Computed properties of Co2Ni2AgAl5 (P2/m)

This crystal was built from Co2Ni2CuAl5 (P2/m; itself made from NiAl by substitution) by replacing Cu by Ag.

We optimised the atoms and lattice with plane-wave r2SCAN in VASP, keeping the symmetry. For comparison we relaxed it with PBEsol (VASP) and the machine-learned potential SevenNet-l3i5.

Computing times, on virtual CPUs of a shared Intel Xeon server
Method | k-points | One run
r2SCAN (VASP) | 5×11×5 | 2.3 min on 8 CPUs
PBEsol (VASP) | 5×11×5 | 2.1 min on 2 CPUs
SevenNet-l3i5 | n/a | 1.1 s on 1 CPU
One run is the wall time to compute the 10-atom cell from scratch, at fixed geometry with those k-points, plus any analysis of its bands, orbitals and charges, which differs between methods.

The properties listed below are for a state with no moment on Co or Ni. The density of states is a broadened average over interpolated bands, and can be 20% or more from the value at the Fermi level itself.

Method | Formation energy (eV/atom) | Volume per atom (Å³) | Bulk modulus (GPa) | Density of states at E_F (states/eV per atom)
r2SCAN | −0.467 | 12.38 | n/a | 0.47
PBEsol | −0.509 | 12.36 | n/a | 0.52
SevenNet-l3i5 | −0.536 | 12.77 | 157 | n/a

It has no band gap in r2SCAN, and the states at the Fermi level are mainly Co d and Ni d.

At 0 K, SevenNet-l3i5 finds no imaginary vibration in a supercell of 20 atoms.

The crystal is monoclinic (P2/m). Its primitive cell in POSCAR format:
Co2Ni2AgAl5
1.0
6.7631 0 0.1373
0 2.805 0
0.1372 0 6.5287
Al Co Ni Ag
5 2 2 1
Direct
0.3301 0.5 0.901
0.1128 0.5 0.3286
0.8872 0.5 0.6714
0.6699 0.5 0.099
0.5 0.5 0.5
0.6087 0 0.7937
0.3913 0 0.2063
0.2096 0 0.619
0.7904 0 0.381
0 0 0